Relaxed structures: HfNiP

Biaxial strain was applied to HfNiP in the (0001) plane. Positive strain is tensile. Indices refer to the conventional cell of the ordered crystal (P-6m2). The atoms and the rest of the lattice relaxed, so that the only stress is the imposed one.

HfNiP (P-6m2), relaxed in rev-vdW-DF2 (VASP):
{"group": "P-6m2", "cell": {"a": 3.748, "c": 3.534}, "sites": [["Hf", "1a", 0, 0, 0], ["Ni", "1d", "1/3", "2/3", 0.5], ["P", "1f", "2/3", "1/3", 0.5]]}

HfNiP (P-6m2), relaxed in r2SCAN-L (VASP):
{"group": "P-6m2", "cell": {"a": 3.74, "c": 3.563}, "sites": [["Hf", "1a", 0, 0, 0], ["Ni", "1d", "1/3", "2/3", 0.5], ["P", "1f", "2/3", "1/3", 0.5]]}

HfNiP (P-6m2), relaxed in r2SCAN+SOC (our DFT code):
{"group": "P-6m2", "cell": {"a": 3.722, "c": 3.582}, "sites": [["Hf", "1a", 0, 0, 0], ["Ni", "1d", "1/3", "2/3", 0.5], ["P", "1f", "2/3", "1/3", 0.5]]}

HfNiP (P-6m2), -2.4% biaxial strain in the (0001) plane, relaxed in r2SCAN (our DFT code):
{"group": "P-6m2", "cell": {"a": 3.633, "c": 3.663}, "sites": [["Hf", "1a", 0, 0, 0], ["Ni", "1d", "1/3", "2/3", 0.5], ["P", "1f", "2/3", "1/3", 0.5]]}

HfNiP (P-6m2), -2.4% biaxial strain in the (0001) plane, relaxed in PBEsol (our DFT code):
{"group": "P-6m2", "cell": {"a": 3.632, "c": 3.614}, "sites": [["Hf", "1a", 0, 0, 0], ["Ni", "1d", "1/3", "2/3", 0.5], ["P", "1f", "2/3", "1/3", 0.5]]}

HfNiP (P-6m2), -2.4% biaxial strain in the (0001) plane, relaxed in r2SCAN-L (VASP):
{"group": "P-6m2", "cell": {"a": 3.65, "c": 3.644}, "sites": [["Hf", "1a", 0, 0, 0], ["Ni", "1d", "1/3", "2/3", 0.5], ["P", "1f", "2/3", "1/3", 0.5]]}

HfNiP (P-6m2), -2.4% biaxial strain in the (0001) plane, relaxed in r2SCAN+SOC (our DFT code):
{"group": "P-6m2", "cell": {"a": 3.632, "c": 3.659}, "sites": [["Hf", "1a", 0, 0, 0], ["Ni", "1d", "1/3", "2/3", 0.5], ["P", "1f", "2/3", "1/3", 0.5]]}

HfNiP (P-6m2), -2.4% biaxial strain in the (0001) plane, relaxed in HSE06 (our DFT code):
{"group": "P-6m2", "cell": {"a": 3.638, "c": 3.64}, "sites": [["Hf", "1a", 0, 0, 0], ["Ni", "1d", "1/3", "2/3", 0.5], ["P", "1f", "2/3", "1/3", 0.5]]}

HfNiP (P-6m2), -1.2% biaxial strain in the (0001) plane, relaxed in r2SCAN (our DFT code):
{"group": "P-6m2", "cell": {"a": 3.677, "c": 3.626}, "sites": [["Hf", "1a", 0, 0, 0], ["Ni", "1d", "1/3", "2/3", 0.5], ["P", "1f", "2/3", "1/3", 0.5]]}

HfNiP (P-6m2), -1.2% biaxial strain in the (0001) plane, relaxed in PBEsol (our DFT code):
{"group": "P-6m2", "cell": {"a": 3.677, "c": 3.572}, "sites": [["Hf", "1a", 0, 0, 0], ["Ni", "1d", "1/3", "2/3", 0.5], ["P", "1f", "2/3", "1/3", 0.5]]}

HfNiP (P-6m2), -1.2% biaxial strain in the (0001) plane, relaxed in r2SCAN-L (VASP):
{"group": "P-6m2", "cell": {"a": 3.695, "c": 3.606}, "sites": [["Hf", "1a", 0, 0, 0], ["Ni", "1d", "1/3", "2/3", 0.5], ["P", "1f", "2/3", "1/3", 0.5]]}

HfNiP (P-6m2), -1.2% biaxial strain in the (0001) plane, relaxed in r2SCAN+SOC (our DFT code):
{"group": "P-6m2", "cell": {"a": 3.677, "c": 3.621}, "sites": [["Hf", "1a", 0, 0, 0], ["Ni", "1d", "1/3", "2/3", 0.5], ["P", "1f", "2/3", "1/3", 0.5]]}

HfNiP (P-6m2), -1.2% biaxial strain in the (0001) plane, relaxed in HSE06 (our DFT code):
{"group": "P-6m2", "cell": {"a": 3.682, "c": 3.602}, "sites": [["Hf", "1a", 0, 0, 0], ["Ni", "1d", "1/3", "2/3", 0.5], ["P", "1f", "2/3", "1/3", 0.5]]}

HfNiP (P-6m2), +1.2% biaxial strain in the (0001) plane, relaxed in r2SCAN (our DFT code):
{"group": "P-6m2", "cell": {"a": 3.767, "c": 3.545}, "sites": [["Hf", "1a", 0, 0, 0], ["Ni", "1d", "1/3", "2/3", 0.5], ["P", "1f", "2/3", "1/3", 0.5]]}

HfNiP (P-6m2), +1.2% biaxial strain in the (0001) plane, relaxed in PBEsol (our DFT code):
{"group": "P-6m2", "cell": {"a": 3.766, "c": 3.484}, "sites": [["Hf", "1a", 0, 0, 0], ["Ni", "1d", "1/3", "2/3", 0.5], ["P", "1f", "2/3", "1/3", 0.5]]}

HfNiP (P-6m2), +1.2% biaxial strain in the (0001) plane, relaxed in r2SCAN-L (VASP):
{"group": "P-6m2", "cell": {"a": 3.785, "c": 3.519}, "sites": [["Hf", "1a", 0, 0, 0], ["Ni", "1d", "1/3", "2/3", 0.5], ["P", "1f", "2/3", "1/3", 0.5]]}

HfNiP (P-6m2), +1.2% biaxial strain in the (0001) plane, relaxed in r2SCAN+SOC (our DFT code):
{"group": "P-6m2", "cell": {"a": 3.766, "c": 3.542}, "sites": [["Hf", "1a", 0, 0, 0], ["Ni", "1d", "1/3", "2/3", 0.5], ["P", "1f", "2/3", "1/3", 0.5]]}

HfNiP (P-6m2), +1.2% biaxial strain in the (0001) plane, relaxed in HSE06 (our DFT code):
{"group": "P-6m2", "cell": {"a": 3.772, "c": 3.535}, "sites": [["Hf", "1a", 0, 0, 0], ["Ni", "1d", "1/3", "2/3", 0.5], ["P", "1f", "2/3", "1/3", 0.5]]}

HfNiP (P-6m2), +2.4% biaxial strain in the (0001) plane, relaxed in r2SCAN (our DFT code):
{"group": "P-6m2", "cell": {"a": 3.811, "c": 3.505}, "sites": [["Hf", "1a", 0, 0, 0], ["Ni", "1d", "1/3", "2/3", 0.5], ["P", "1f", "2/3", "1/3", 0.5]]}

HfNiP (P-6m2), +2.4% biaxial strain in the (0001) plane, relaxed in PBEsol (our DFT code):
{"group": "P-6m2", "cell": {"a": 3.811, "c": 3.445}, "sites": [["Hf", "1a", 0, 0, 0], ["Ni", "1d", "1/3", "2/3", 0.5], ["P", "1f", "2/3", "1/3", 0.5]]}

HfNiP (P-6m2), +2.4% biaxial strain in the (0001) plane, relaxed in rev-vdW-DF2 (VASP):
{"group": "P-6m2", "cell": {"a": 3.838, "c": 3.455}, "sites": [["Hf", "1a", 0, 0, 0], ["Ni", "1d", "1/3", "2/3", 0.5], ["P", "1f", "2/3", "1/3", 0.5]]}

HfNiP (P-6m2), +2.4% biaxial strain in the (0001) plane, relaxed in r2SCAN-L (VASP):
{"group": "P-6m2", "cell": {"a": 3.829, "c": 3.479}, "sites": [["Hf", "1a", 0, 0, 0], ["Ni", "1d", "1/3", "2/3", 0.5], ["P", "1f", "2/3", "1/3", 0.5]]}

HfNiP (P-6m2), +2.4% biaxial strain in the (0001) plane, relaxed in r2SCAN+SOC (our DFT code):
{"group": "P-6m2", "cell": {"a": 3.811, "c": 3.502}, "sites": [["Hf", "1a", 0, 0, 0], ["Ni", "1d", "1/3", "2/3", 0.5], ["P", "1f", "2/3", "1/3", 0.5]]}

HfNiP (P-6m2), +2.4% biaxial strain in the (0001) plane, relaxed in HSE06 (our DFT code):
{"group": "P-6m2", "cell": {"a": 3.817, "c": 3.5}, "sites": [["Hf", "1a", 0, 0, 0], ["Ni", "1d", "1/3", "2/3", 0.5], ["P", "1f", "2/3", "1/3", 0.5]]}

HfNiP (P-6m2), +2.4% biaxial strain in the (0001) plane, other dimensions held, relaxed in r2SCAN (our DFT code):
{"group": "P-6m2", "cell": {"a": 3.811, "c": 3.586}, "sites": [["Hf", "1a", 0, 0, 0], ["Ni", "1d", "1/3", "2/3", 0.5], ["P", "1f", "2/3", "1/3", 0.5]]}

HfNiP (P-6m2), +2.4% biaxial strain in the (0001) plane, other dimensions held, relaxed in PBEsol (our DFT code):
{"group": "P-6m2", "cell": {"a": 3.811, "c": 3.528}, "sites": [["Hf", "1a", 0, 0, 0], ["Ni", "1d", "1/3", "2/3", 0.5], ["P", "1f", "2/3", "1/3", 0.5]]}

HfNiP (P-6m2), +2.4% biaxial strain in the (0001) plane, other dimensions held, relaxed in r2SCAN-L (VASP):
{"group": "P-6m2", "cell": {"a": 3.829, "c": 3.563}, "sites": [["Hf", "1a", 0, 0, 0], ["Ni", "1d", "1/3", "2/3", 0.5], ["P", "1f", "2/3", "1/3", 0.5]]}

HfNiP (P-6m2), +2.4% biaxial strain in the (0001) plane, other dimensions held, relaxed in r2SCAN+SOC (our DFT code):
{"group": "P-6m2", "cell": {"a": 3.811, "c": 3.582}, "sites": [["Hf", "1a", 0, 0, 0], ["Ni", "1d", "1/3", "2/3", 0.5], ["P", "1f", "2/3", "1/3", 0.5]]}

HfNiP (P-6m2), +2.4% biaxial strain in the (0001) plane, other dimensions held, relaxed in HSE06 (our DFT code):
{"group": "P-6m2", "cell": {"a": 3.817, "c": 3.568}, "sites": [["Hf", "1a", 0, 0, 0], ["Ni", "1d", "1/3", "2/3", 0.5], ["P", "1f", "2/3", "1/3", 0.5]]}
